Relaxed structures: In

In pure In, every In atom was replaced by Al or Sn. Each began in the structure of In, and the atoms and the lattice relaxed within its symmetry.

In (I4/mmm), relaxed in WC (Quantum ESPRESSO) (doubtful: the cell's symmetry or starting geometry may have kept it from a lower structure):
{"group": "I4/mmm", "cell": {"a": 3.35, "c": 4.494}, "sites": [["In", "2a", 0, 0, 0]]}

In (I4/mmm), relaxed in r2SCAN+rVV10 (VASP) (doubtful: the cell's symmetry or starting geometry may have kept it from a lower structure):
{"group": "I4/mmm", "cell": {"a": 3.369, "c": 4.541}, "sites": [["In", "2a", 0, 0, 0]]}
